Relaxed structures from a DFT study of interstitial Mo in HfO2 (Pca21)

They can include metastable forms and reference structures, such as a clean host or a free molecule. Learned potentials proposed many of the starting structures, and made any amorphous part.

A periodic cell (Hf32MoO64, charge +6), relaxed in HSE06:
97
Lattice="10.4923 0 0 5.2462 -10.0601 0 5.2462 0 -10.1175" pbc="T T T"
Hf 10.688 -8.852 -10.057
Hf 13.11 -5.961 -10.073
Hf 18.627 -6.039 -10.1
Hf 10.667 -3.731 -10.113
Hf 7.859 -1.524 -9.992
Hf 13.542 -1.308 -10.005
Mo 14.101 -8.777 -9.937
Hf 16.908 -8.824 -9.85
O 15.194 -9.85 -9
O 12.664 -9.71 -9.045
O 15.216 -0.217 -8.905
O 11.881 -5.104 -8.773
O 17.191 -5.106 -8.788
O 14.539 -4.975 -8.842
O 9.323 -4.763 -8.802
O 17.961 -9.982 -8.702
O 6.289 -2.564 -8.656
O 13.884 -7.413 -8.594
O 8.667 -7.262 -8.467
O 11.386 -2.648 -8.49
O 14.088 -2.416 -8.351
O 11.292 -7.779 -8.268
O 8.737 -2.148 -8.286
O 16.63 -7.744 -8.151
Hf 10.275 -6.192 -7.561
Hf 15.62 -6.14 -7.518
Hf 7.744 -3.811 -7.532
Hf 12.92 -3.812 -7.502
Hf 5.172 -1.409 -7.352
Hf 10.452 -1.346 -7.31
Hf 12.913 -8.608 -7.144
Hf 18.373 -8.595 -7.129
O 14.274 -9.974 -6.375
O 6.42 -0.038 -6.365
O 11.647 -5.165 -6.272
O 6.412 -5.146 -6.262
O 9.016 -4.89 -6.261
O 14.293 -4.878 -6.296
O 11.653 -0.001 -6.315
O 9.068 -10.016 -6.245
O 14.624 -7.408 -6.1
O 9.436 -7.421 -5.981
O 6.831 -2.644 -6.026
O 12.089 -2.63 -6.009
O 9.554 -2.317 -5.795
O 4.284 -2.34 -5.742
O 12.091 -7.712 -5.598
O 17.397 -7.72 -5.572
Hf 15.741 -8.863 -5.053
Hf 7.934 -1.186 -5.061
Hf 10.513 -8.921 -4.961
Hf 13.233 -6.137 -4.984
Hf 5.347 -3.863 -4.961
Hf 10.573 -3.887 -4.996
Hf 13.182 -1.213 -4.993
Hf 7.98 -6.134 -4.913
O 14.406 -9.887 -3.82
O 11.819 -5.247 -3.754
O 14.455 -4.853 -3.779
O 6.533 -0.227 -3.819
O 11.748 -0.195 -3.837
O 9.146 -9.881 -3.704
O 6.608 -5.176 -3.719
O 9.257 -4.866 -3.731
O 13.87 -7.252 -3.367
O 11.222 -2.808 -3.368
O 3.314 -2.196 -3.267
O 8.541 -2.196 -3.345
O 5.873 -7.889 -3.212
O 11.146 -7.938 -3.208
O 8.582 -7.239 -3.23
O 5.943 -2.825 -3.241
Hf 7.538 -8.915 -2.659
Hf 12.938 -8.928 -2.604
Hf 12.903 -3.864 -2.573
Hf 5.038 -6.193 -2.48
Hf 10.353 -6.242 -2.522
Hf 7.708 -3.802 -2.48
Hf 5.048 -1.187 -2.477
Hf 10.272 -1.165 -2.543
O 3.84 -4.77 -1.274
O 1.11 -0.148 -1.254
O 8.796 -9.966 -1.211
O 14.279 -9.871 -1.21
O 11.658 -5.277 -1.212
O 6.432 -5.155 -1.218
O 9.071 -4.98 -1.236
O 6.429 -0.141 -1.22
O 12.64 -7.668 -0.943
O 12.306 -2.958 -0.878
O 9.768 -2.331 -0.9
O 7.336 -7.844 -0.728
O 9.947 -7.598 -0.656
O 4.657 -7.117 -0.684
O 7.175 -2.82 -0.744
O 4.412 -2.146 -0.724
Hf 10.649 -3.918 0

A periodic cell (Hf32MoO64, charge +5, net moment 1 μB), relaxed in HSE06:
97
Lattice="10.4923 0 0 5.2462 -10.0601 0 5.2462 0 -10.1175" pbc="T T T"
Hf 10.68 -8.853 -10.075
Hf 7.933 -1.496 -10
Hf 13.504 -1.242 -10.036
Hf 16.709 -8.817 -9.886
Mo 13.982 -8.726 -9.949
O 15.133 -9.944 -8.995
O 12.595 -9.75 -9.022
O 15.147 -0.176 -8.913
O 17.875 -9.938 -8.763
O 11.886 -5.143 -8.816
O 17.164 -5.149 -8.82
O 14.524 -4.917 -8.848
O 9.302 -4.768 -8.823
O 13.848 -7.386 -8.565
O 6.205 -2.633 -8.584
O 8.653 -7.229 -8.455
O 11.313 -2.723 -8.399
O 13.978 -2.322 -8.296
O 8.667 -2.174 -8.265
O 11.258 -7.81 -8.249
O 16.602 -7.767 -8.132
Hf 10.278 -6.187 -7.583
Hf 7.718 -3.858 -7.552
Hf 15.602 -6.14 -7.547
Hf 12.917 -3.837 -7.522
Hf 5.131 -1.379 -7.388
Hf 10.378 -1.259 -7.429
Hf 18.362 -8.613 -7.196
Hf 12.893 -8.621 -7.145
O 14.262 -9.951 -6.37
O 6.418 -0.07 -6.365
O 9.057 -10 -6.265
O 6.423 -5.194 -6.288
O 11.657 -5.216 -6.297
O 9.037 -4.871 -6.274
O 14.321 -4.862 -6.302
O 11.66 -0.074 -6.331
O 14.65 -7.394 -6.082
O 9.464 -7.408 -5.984
O 12.262 -2.801 -5.855
O 6.944 -2.735 -5.946
O 9.669 -2.236 -5.776
O 4.397 -2.272 -5.686
O 6.951 -7.778 -5.571
O 12.124 -7.749 -5.563
Hf 15.762 -8.89 -5.08
Hf 7.962 -1.198 -5.062
Hf 10.514 -8.928 -4.971
Hf 13.239 -6.129 -4.99
Hf 5.373 -3.876 -4.979
Hf 10.598 -3.879 -5.013
Hf 13.198 -1.226 -5.006
Hf 8.001 -6.144 -4.941
O 14.421 -9.876 -3.825
O 11.826 -5.247 -3.768
O 9.255 -4.87 -3.75
O 14.463 -4.844 -3.787
O 6.546 -0.231 -3.821
O 11.761 -0.207 -3.847
O 9.155 -9.882 -3.722
O 6.616 -5.184 -3.745
O 13.852 -7.224 -3.337
O 11.198 -2.837 -3.309
O 8.546 -2.175 -3.32
O 11.135 -7.956 -3.192
O 5.866 -7.896 -3.237
O 8.582 -7.232 -3.246
O 5.937 -2.842 -3.219
O 3.308 -2.173 -3.228
Hf 7.545 -8.909 -2.686
Hf 12.946 -8.922 -2.594
Hf 12.906 -3.864 -2.572
Hf 10.348 -6.254 -2.507
Hf 5.046 -6.195 -2.496
Hf 7.707 -3.796 -2.502
Hf 5.063 -1.183 -2.493
Hf 10.288 -1.158 -2.538
O 9.101 -4.889 -1.265
O 3.861 -4.77 -1.28
O 1.144 -0.136 -1.271
O 8.85 -9.917 -1.233
O 14.32 -9.848 -1.237
O 11.69 -5.252 -1.244
O 6.457 -5.158 -1.249
O 6.485 -0.181 -1.222
O 12.613 -7.712 -0.91
O 9.79 -2.27 -0.85
O 7.278 -7.788 -0.784
O 12.351 -2.95 -0.833
O 4.646 -7.115 -0.694
O 7.195 -2.846 -0.703
O 4.463 -2.132 -0.708
O 9.904 -7.393 -0.627
Hf 13.371 -6.068 -0.009
Hf 7.929 -5.938 -0.015
Hf 10.664 -3.895 -0.023
Hf 5.43 -3.766 0

A periodic cell (Hf32MoO64, charge +4, net moment 2 μB), relaxed in HSE06:
97
Lattice="10.4923 0 0 5.2462 -10.0601 0 5.2462 0 -10.1175" pbc="T T T"
Hf 10.678 -8.866 -10.085
Hf 8.006 -1.404 -10.095
Hf 13.471 -1.218 -10.063
Hf 16.613 -8.814 -9.938
Mo 13.936 -8.689 -9.866
O 15.075 -9.966 -8.995
O 12.51 -9.833 -8.988
O 14.518 -4.861 -8.851
O 15.054 -0.12 -8.9
O 17.784 -9.943 -8.799
O 11.893 -5.165 -8.828
O 17.166 -5.176 -8.835
O 9.298 -4.77 -8.835
O 13.832 -7.319 -8.474
O 6.093 -2.734 -8.477
O 8.637 -7.213 -8.439
O 11.266 -2.762 -8.373
O 11.22 -7.83 -8.25
O 13.894 -2.264 -8.279
O 8.613 -2.164 -8.301
O 16.581 -7.783 -8.158
Hf 10.279 -6.179 -7.592
Hf 15.59 -6.145 -7.566
Hf 7.705 -3.852 -7.567
Hf 12.912 -3.842 -7.534
Hf 10.343 -1.259 -7.454
Hf 5.08 -1.358 -7.415
Hf 18.342 -8.646 -7.254
Hf 12.835 -8.684 -7.202
O 14.251 -9.932 -6.365
O 9.038 -9.985 -6.271
O 6.432 -5.217 -6.295
O 11.666 -5.234 -6.301
O 9.048 -4.864 -6.289
O 14.322 -4.848 -6.317
O 6.387 -0.107 -6.343
O 11.648 -0.106 -6.339
O 9.522 -7.378 -5.964
O 14.771 -7.332 -5.99
O 7.01 -2.784 -5.882
O 12.288 -2.833 -5.827
O 9.685 -2.228 -5.772
O 4.422 -2.257 -5.688
O 7.014 -7.824 -5.583
O 12.187 -7.787 -5.565
Hf 15.79 -8.887 -5.077
Hf 7.969 -1.199 -5.051
Hf 10.52 -8.912 -4.976
Hf 8.011 -6.153 -4.966
Hf 13.263 -6.137 -5.003
Hf 5.387 -3.878 -4.992
Hf 10.61 -3.887 -5.016
Hf 13.2 -1.229 -5.016
O 9.17 -9.886 -3.755
O 14.443 -9.875 -3.825
O 6.621 -5.196 -3.757
O 11.839 -5.25 -3.774
O 9.255 -4.872 -3.762
O 14.473 -4.843 -3.792
O 6.565 -0.221 -3.814
O 11.788 -0.217 -3.837
O 13.848 -7.214 -3.312
O 11.192 -2.849 -3.287
O 8.553 -2.164 -3.294
O 11.135 -7.955 -3.184
O 5.884 -7.905 -3.227
O 8.584 -7.231 -3.242
O 5.938 -2.84 -3.225
O 3.303 -2.168 -3.221
Hf 7.592 -8.929 -2.669
Hf 12.961 -8.916 -2.6
Hf 12.914 -3.869 -2.566
Hf 10.341 -6.252 -2.496
Hf 5.056 -6.206 -2.504
Hf 7.694 -3.797 -2.518
Hf 5.06 -1.161 -2.497
Hf 10.302 -1.157 -2.536
O 8.896 -9.917 -1.274
O 14.337 -9.831 -1.25
O 6.477 -5.176 -1.263
O 11.71 -5.242 -1.254
O 3.873 -4.776 -1.283
O 9.122 -4.831 -1.283
O 1.162 -0.15 -1.264
O 6.522 -0.201 -1.23
O 12.598 -7.726 -0.898
O 7.275 -7.796 -0.76
O 12.383 -2.932 -0.793
O 9.813 -2.23 -0.812
O 4.646 -7.124 -0.694
O 7.211 -2.863 -0.694
O 4.524 -2.146 -0.727
O 9.845 -7.278 -0.595
Hf 13.371 -6.077 -0.014
Hf 7.985 -5.918 -0.033
Hf 10.679 -3.88 -0.022
Hf 5.439 -3.79 -0.007

A periodic cell (Hf32MoO64, charge +3, net moment 3 μB), relaxed in HSE06:
97
Lattice="10.4923 0 0 5.2462 -10.0601 0 5.2462 0 -10.1175" pbc="T T T"
Hf 10.652 -8.852 -10.084
Hf 10.686 -3.815 -10.115
Hf 8.059 -1.4 -10.051
Hf 13.425 -1.218 -10.075
Hf 16.482 -8.84 -9.956
Mo 13.84 -8.68 -9.905
O 15.011 -10.05 -9.009
O 12.429 -9.866 -8.987
O 17.635 -10.035 -8.791
O 11.897 -5.168 -8.824
O 17.156 -5.175 -8.832
O 9.293 -4.791 -8.835
O 14.532 -4.829 -8.847
O 14.919 -0.005 -8.842
O 6.101 -2.711 -8.468
O 8.632 -7.213 -8.409
O 13.811 -7.239 -8.42
O 11.274 -2.781 -8.364
O 8.636 -2.199 -8.274
O 13.894 -2.245 -8.285
O 11.216 -7.826 -8.249
O 16.567 -7.805 -8.189
Hf 10.294 -6.176 -7.576
Hf 15.575 -6.159 -7.573
Hf 7.705 -3.866 -7.556
Hf 12.929 -3.842 -7.538
Hf 10.377 -1.229 -7.492
Hf 5.076 -1.314 -7.444
Hf 18.337 -8.722 -7.338
Hf 12.866 -8.689 -7.243
O 14.28 -9.915 -6.368
O 9.057 -9.96 -6.259
O 6.435 -5.223 -6.296
O 11.68 -5.228 -6.295
O 9.056 -4.851 -6.288
O 14.33 -4.847 -6.313
O 6.408 -0.116 -6.346
O 11.679 -0.135 -6.319
O 9.609 -7.323 -5.906
O 14.837 -7.304 -5.938
O 7.055 -2.805 -5.852
O 12.327 -2.846 -5.808
O 9.726 -2.201 -5.762
O 4.457 -2.241 -5.724
O 7.072 -7.852 -5.647
O 12.247 -7.81 -5.576
Hf 15.825 -8.887 -5.082
Hf 7.998 -1.191 -5.056
Hf 10.55 -8.904 -4.98
Hf 8.021 -6.173 -4.984
Hf 13.275 -6.14 -5
Hf 5.401 -3.874 -4.999
Hf 10.62 -3.87 -5.016
Hf 13.222 -1.22 -5.018
O 9.192 -9.882 -3.761
O 14.463 -9.864 -3.819
O 6.637 -5.198 -3.762
O 11.856 -5.24 -3.768
O 9.264 -4.868 -3.766
O 14.496 -4.848 -3.786
O 6.586 -0.216 -3.813
O 11.812 -0.22 -3.825
O 5.894 -7.887 -3.281
O 13.837 -7.201 -3.28
O 11.192 -2.85 -3.268
O 3.321 -2.188 -3.252
O 8.559 -2.161 -3.285
O 11.148 -7.942 -3.187
O 8.584 -7.228 -3.249
O 5.946 -2.842 -3.233
Hf 7.594 -8.921 -2.648
Hf 12.959 -8.911 -2.589
Hf 12.925 -3.865 -2.554
Hf 5.069 -6.207 -2.503
Hf 10.33 -6.244 -2.5
Hf 7.697 -3.805 -2.522
Hf 5.055 -1.164 -2.499
Hf 10.307 -1.151 -2.53
O 8.873 -9.978 -1.307
O 6.467 -5.162 -1.26
O 3.857 -4.797 -1.276
O 9.118 -4.83 -1.275
O 1.119 -0.102 -1.275
O 14.309 -9.841 -1.241
O 11.704 -5.241 -1.247
O 6.503 -0.207 -1.24
O 12.564 -7.767 -0.85
O 7.175 -7.721 -0.819
O 12.394 -2.907 -0.789
O 9.815 -2.204 -0.784
O 4.606 -7.136 -0.704
O 7.209 -2.861 -0.7
O 4.537 -2.191 -0.746
O 9.823 -7.295 -0.633
Hf 13.349 -6.101 -0.008
Hf 7.99 -5.951 -0.014
Hf 10.682 -3.863 -0.019

A periodic cell (Hf32MoO64, charge +2), relaxed in HSE06:
97
Lattice="10.4923 0 0 5.2462 -10.0601 0 5.2462 0 -10.1175" pbc="T T T"
Hf 16.04 -8.927 -10.078
Hf 10.529 -8.817 -10.07
Hf 18.494 -6.174 -10.11
Hf 10.639 -3.842 -10.074
Hf 15.901 -3.842 -10.096
Hf 13.308 -1.196 -10.086
Hf 8.081 -1.348 -10.021
Mo 13.287 -8.733 -9.946
O 14.61 -9.943 -8.808
O 19.814 -9.893 -8.795
O 11.886 -5.191 -8.824
O 17.118 -5.204 -8.826
O 9.26 -4.859 -8.838
O 14.504 -4.849 -8.842
O 11.97 -0.176 -8.819
O 6.804 -0.082 -8.817
O 13.817 -7.324 -8.466
O 11.267 -7.833 -8.366
O 8.607 -7.246 -8.358
O 16.479 -7.869 -8.323
O 6.007 -2.798 -8.34
O 11.218 -2.847 -8.291
O 8.626 -2.255 -8.281
O 13.846 -2.192 -8.282
Hf 10.309 -6.207 -7.575
Hf 15.555 -6.222 -7.597
Hf 18.214 -8.878 -7.534
Hf 7.683 -3.894 -7.547
Hf 12.936 -3.843 -7.539
Hf 5.067 -1.195 -7.53
Hf 10.348 -1.214 -7.515
Hf 12.936 -8.89 -7.321
O 14.306 -9.953 -6.251
O 9.052 -9.897 -6.267
O 6.419 -5.247 -6.315
O 11.693 -5.228 -6.302
O 9.067 -4.858 -6.309
O 14.325 -4.867 -6.313
O 6.415 -0.171 -6.266
O 11.691 -0.199 -6.291
O 14.906 -7.301 -5.91
O 7.116 -7.884 -5.785
O 9.734 -7.237 -5.829
O 7.143 -2.875 -5.769
O 12.392 -2.872 -5.756
O 4.518 -2.195 -5.775
O 12.316 -7.85 -5.689
O 9.768 -2.204 -5.742
Hf 15.869 -8.9 -5.07
Hf 8.014 -6.202 -5.059
Hf 10.589 -8.878 -4.989
Hf 13.274 -6.18 -5.021
Hf 5.399 -3.876 -5.038
Hf 10.644 -3.876 -5.024
Hf 8.021 -1.227 -4.975
Hf 13.267 -1.206 -5.021
O 14.519 -9.874 -3.754
O 6.649 -5.207 -3.78
O 11.875 -5.238 -3.764
O 14.523 -4.859 -3.777
O 9.26 -4.845 -3.777
O 6.633 -0.183 -3.766
O 11.871 -0.205 -3.765
O 9.236 -9.883 -3.736
O 5.937 -7.857 -3.371
O 8.598 -7.214 -3.331
O 13.832 -7.213 -3.273
O 5.973 -2.817 -3.272
O 11.17 -7.899 -3.206
O 11.191 -2.849 -3.234
O 3.339 -2.196 -3.236
O 8.604 -2.149 -3.19
Hf 7.64 -8.839 -2.639
Hf 12.945 -8.885 -2.528
Hf 5.075 -6.22 -2.493
Hf 10.29 -6.217 -2.518
Hf 12.927 -3.872 -2.529
Hf 7.675 -3.828 -2.53
Hf 5.08 -1.18 -2.509
Hf 10.338 -1.156 -2.485
O 6.409 -5.099 -1.27
O 3.799 -4.831 -1.251
O 9.091 -4.801 -1.27
O 6.566 -10.049 -1.166
O 9.091 -9.87 -1.177
O 14.33 -9.856 -1.23
O 11.651 -5.245 -1.23
O 6.495 -0.229 -1.245
O 6.897 -7.549 -1.002
O 12.359 -7.854 -0.756
O 4.423 -7.189 -0.752
O 9.546 -7.335 -0.741
O 7.189 -2.862 -0.683
O 12.38 -2.881 -0.749
O 4.548 -2.193 -0.731
O 9.837 -2.124 -0.685
Hf 7.976 -6.001 -0.033

A periodic cell (Hf32MoO64, charge +1, net moment 1 μB), relaxed in HSE06:
97
Lattice="10.4923 0 0 5.2462 -10.0601 0 5.2462 0 -10.1175" pbc="T T T"
Hf 10.658 -8.851 -10.089
Hf 10.661 -3.84 -10.107
Hf 8.087 -1.32 -10.066
Hf 13.346 -1.187 -10.104
Hf 16.179 -8.885 -10.038
Mo 13.595 -8.654 -9.882
O 14.816 -10.051 -8.934
O 6.93 -0.006 -8.89
O 19.926 -9.917 -8.822
O 11.886 -5.196 -8.834
O 17.134 -5.197 -8.84
O 9.276 -4.824 -8.845
O 14.523 -4.81 -8.85
O 12.121 -0.131 -8.809
O 6.028 -2.776 -8.381
O 11.176 -7.852 -8.268
O 16.499 -7.858 -8.271
O 8.585 -7.191 -8.333
O 13.779 -7.202 -8.33
O 11.244 -2.836 -8.334
O 8.629 -2.232 -8.29
O 13.86 -2.192 -8.287
Hf 10.305 -6.18 -7.573
Hf 15.564 -6.189 -7.589
Hf 7.697 -3.873 -7.569
Hf 12.944 -3.847 -7.561
Hf 18.273 -8.846 -7.513
Hf 5.073 -1.222 -7.524
Hf 10.382 -1.219 -7.532
Hf 12.862 -8.816 -7.342
O 9.068 -9.9 -6.283
O 14.308 -9.907 -6.337
O 6.44 -5.229 -6.312
O 11.703 -5.219 -6.306
O 9.069 -4.838 -6.305
O 14.335 -4.84 -6.318
O 6.406 -0.16 -6.291
O 11.704 -0.179 -6.314
O 14.959 -7.242 -5.854
O 7.144 -7.889 -5.752
O 9.737 -7.223 -5.811
O 12.377 -2.856 -5.792
O 7.129 -2.845 -5.801
O 4.513 -2.201 -5.782
O 9.769 -2.186 -5.752
O 12.331 -7.843 -5.62
Hf 15.876 -8.888 -5.092
Hf 10.594 -8.873 -4.988
Hf 8.028 -6.2 -5.038
Hf 13.295 -6.168 -5.019
Hf 5.412 -3.869 -5.032
Hf 10.646 -3.869 -5.027
Hf 8.024 -1.191 -5.035
Hf 13.264 -1.2 -5.043
O 9.236 -9.888 -3.779
O 14.504 -9.863 -3.804
O 6.658 -5.209 -3.779
O 11.885 -5.232 -3.775
O 9.271 -4.856 -3.78
O 14.532 -4.857 -3.783
O 6.628 -0.196 -3.789
O 11.862 -0.214 -3.812
O 5.919 -7.88 -3.341
O 8.596 -7.23 -3.293
O 5.961 -2.836 -3.264
O 3.336 -2.202 -3.276
O 11.165 -7.921 -3.185
O 13.832 -7.197 -3.249
O 11.194 -2.857 -3.25
O 8.574 -2.154 -3.249
Hf 7.63 -8.893 -2.618
Hf 12.958 -8.893 -2.548
Hf 5.088 -6.225 -2.497
Hf 10.306 -6.227 -2.507
Hf 12.94 -3.869 -2.538
Hf 7.691 -3.821 -2.53
Hf 5.069 -1.171 -2.519
Hf 10.327 -1.153 -2.523
O 8.969 -9.947 -1.298
O 6.44 -5.13 -1.271
O 3.828 -4.834 -1.266
O 9.106 -4.809 -1.28
O 6.494 -0.225 -1.256
O 1.164 -0.111 -1.271
O 14.325 -9.848 -1.249
O 11.686 -5.239 -1.249
O 7.025 -7.632 -0.972
O 12.478 -7.831 -0.783
O 1.907 -2.887 -0.765
O 4.554 -2.211 -0.767
O 9.718 -7.266 -0.682
O 4.536 -7.17 -0.701
O 7.199 -2.857 -0.701
O 9.818 -2.162 -0.734
Hf 13.297 -6.164 0.001
Hf 8.003 -6.023 -0.017
Hf 10.673 -3.847 -0.011

A periodic cell (Hf32MoO64), relaxed in HSE06:
97
Lattice="10.4923 0 0 5.2462 -10.0601 0 5.2462 0 -10.1175" pbc="T T T"
Hf 10.707 -8.85 -10.083
Hf 18.541 -6.166 -10.115
Hf 13.23 -6.071 -10.102
Hf 10.656 -3.839 -10.103
Hf 8.073 -1.317 -10.084
Hf 13.345 -1.174 -10.108
Hf 16.177 -8.86 -10.007
Mo 13.646 -8.656 -9.921
O 9.588 -0.021 -8.957
O 6.939 -0.008 -8.904
O 19.943 -9.916 -8.838
O 11.868 -5.203 -8.817
O 17.126 -5.198 -8.839
O 9.265 -4.815 -8.84
O 14.518 -4.791 -8.839
O 12.134 -0.128 -8.797
O 6.023 -2.776 -8.39
O 8.576 -7.176 -8.319
O 13.813 -7.176 -8.309
O 11.245 -2.836 -8.332
O 8.624 -2.231 -8.285
O 13.857 -2.184 -8.285
O 11.146 -7.854 -8.233
O 16.507 -7.851 -8.24
Hf 10.297 -6.166 -7.563
Hf 15.561 -6.175 -7.581
Hf 7.691 -3.866 -7.57
Hf 12.944 -3.845 -7.561
Hf 18.28 -8.839 -7.51
Hf 5.075 -1.222 -7.529
Hf 10.382 -1.214 -7.537
Hf 12.859 -8.792 -7.396
O 14.309 -9.894 -6.361
O 9.076 -9.897 -6.295
O 6.443 -5.219 -6.298
O 11.701 -5.212 -6.299
O 9.065 -4.831 -6.298
O 14.331 -4.833 -6.307
O 6.413 -0.157 -6.306
O 11.71 -0.178 -6.312
O 7.154 -7.888 -5.751
O 9.743 -7.213 -5.799
O 14.978 -7.226 -5.833
O 7.125 -2.835 -5.807
O 12.377 -2.849 -5.793
O 4.517 -2.201 -5.787
O 9.77 -2.179 -5.75
O 12.348 -7.845 -5.625
Hf 15.883 -8.887 -5.092
Hf 8.023 -1.175 -5.055
Hf 10.605 -8.872 -4.999
Hf 8.03 -6.204 -5.025
Hf 13.303 -6.177 -5.01
Hf 5.413 -3.864 -5.018
Hf 10.649 -3.864 -5.022
Hf 13.267 -1.188 -5.04
O 9.253 -9.895 -3.801
O 14.497 -9.862 -3.819
O 6.669 -5.212 -3.765
O 11.895 -5.229 -3.775
O 9.276 -4.856 -3.776
O 14.548 -4.87 -3.772
O 6.632 -0.198 -3.795
O 11.861 -0.223 -3.805
O 5.905 -7.887 -3.352
O 8.599 -7.242 -3.293
O 5.961 -2.843 -3.262
O 3.339 -2.221 -3.298
O 8.562 -2.158 -3.264
O 11.169 -7.92 -3.195
O 13.831 -7.197 -3.234
O 11.19 -2.864 -3.248
Hf 7.629 -8.897 -2.559
Hf 12.952 -8.895 -2.546
Hf 5.106 -6.242 -2.478
Hf 10.297 -6.234 -2.501
Hf 12.944 -3.875 -2.535
Hf 7.693 -3.822 -2.511
Hf 5.062 -1.168 -2.522
Hf 10.313 -1.156 -2.538
O 8.934 -10.033 -1.353
O 14.317 -9.851 -1.261
O 11.682 -5.24 -1.251
O 6.422 -5.109 -1.264
O 3.817 -4.847 -1.262
O 9.093 -4.826 -1.271
O 6.477 -0.213 -1.253
O 1.122 -0.148 -1.273
O 7.014 -7.596 -1.026
O 12.488 -7.825 -0.786
O 12.387 -2.896 -0.77
O 4.542 -2.236 -0.779
O 9.752 -7.253 -0.697
O 4.544 -7.171 -0.674
O 7.191 -2.842 -0.697
O 9.799 -2.177 -0.747
Hf 10.657 -3.857 -0.02

A periodic cell (Hf32MoO64, charge +6), relaxed in DD-RSH-CAM:
97
Lattice="10.4923 0 0 5.2462 -10.0601 0 5.2462 0 -10.1175" pbc="T T T"
Hf 10.686 -8.852 -10.051
Hf 13.106 -5.958 -10.062
Hf 18.631 -6.044 -10.089
Hf 15.896 -3.914 -10.107
Hf 10.667 -3.724 -10.098
Hf 7.855 -1.53 -9.989
Hf 13.545 -1.312 -10.002
Mo 14.092 -8.779 -9.941
Hf 16.914 -8.825 -9.853
O 15.189 -9.837 -9.011
O 12.666 -9.712 -9.049
O 15.215 -0.22 -8.906
O 11.893 -5.088 -8.764
O 17.202 -5.093 -8.783
O 14.551 -4.994 -8.84
O 9.332 -4.778 -8.795
O 17.959 -9.98 -8.709
O 6.299 -2.558 -8.655
O 13.88 -7.426 -8.603
O 8.681 -7.27 -8.467
O 11.396 -2.636 -8.489
O 14.102 -2.43 -8.366
O 11.3 -7.77 -8.276
O 8.75 -2.161 -8.302
O 16.643 -7.732 -8.166
Hf 10.278 -6.197 -7.548
Hf 15.625 -6.144 -7.507
Hf 7.749 -3.806 -7.521
Hf 12.924 -3.802 -7.487
Hf 5.17 -1.405 -7.353
Hf 10.45 -1.346 -7.306
Hf 12.909 -8.616 -7.146
Hf 18.372 -8.601 -7.133
O 14.266 -9.982 -6.366
O 6.411 -0.032 -6.361
O 16.888 -10.054 -6.315
O 6.401 -5.132 -6.257
O 11.638 -5.147 -6.264
O 9.006 -4.903 -6.254
O 14.282 -4.893 -6.292
O 9.062 -10.02 -6.236
O 14.616 -7.417 -6.109
O 9.426 -7.429 -5.984
O 6.819 -2.633 -6.033
O 12.075 -2.615 -6.014
O 4.265 -2.354 -5.765
O 9.538 -2.331 -5.814
O 12.08 -7.703 -5.619
O 17.386 -7.709 -5.594
Hf 7.93 -1.19 -5.052
Hf 10.513 -8.916 -4.953
Hf 15.74 -8.858 -5.046
Hf 13.226 -6.144 -4.978
Hf 5.338 -3.857 -4.955
Hf 10.566 -3.881 -4.987
Hf 13.181 -1.216 -4.985
Hf 7.973 -6.14 -4.906
O 14.413 -9.897 -3.815
O 14.46 -4.862 -3.776
O 6.541 -0.212 -3.818
O 11.755 -0.184 -3.836
O 9.153 -9.891 -3.697
O 6.614 -5.164 -3.714
O 11.825 -5.237 -3.746
O 9.264 -4.878 -3.727
O 13.884 -7.263 -3.379
O 11.238 -2.796 -3.38
O 8.556 -2.21 -3.358
O 5.956 -2.81 -3.256
O 3.329 -2.209 -3.28
O 5.89 -7.874 -3.222
O 11.161 -7.922 -3.22
O 8.593 -7.25 -3.242
Hf 7.54 -8.913 -2.659
Hf 12.945 -8.924 -2.599
Hf 12.91 -3.862 -2.563
Hf 5.041 -6.191 -2.473
Hf 10.357 -6.241 -2.516
Hf 7.71 -3.798 -2.471
Hf 5.054 -1.189 -2.471
Hf 10.276 -1.168 -2.536
O 3.834 -4.782 -1.268
O 1.099 -0.133 -1.26
O 8.782 -9.968 -1.204
O 14.273 -9.886 -1.212
O 11.651 -5.269 -1.205
O 6.428 -5.144 -1.208
O 9.063 -4.991 -1.231
O 6.424 -0.127 -1.228
O 12.639 -7.665 -0.94
O 12.293 -2.946 -0.886
O 9.757 -2.342 -0.907
O 7.163 -2.807 -0.753
O 7.339 -7.843 -0.727
O 9.943 -7.618 -0.652
O 4.656 -7.127 -0.694
O 4.403 -2.156 -0.735
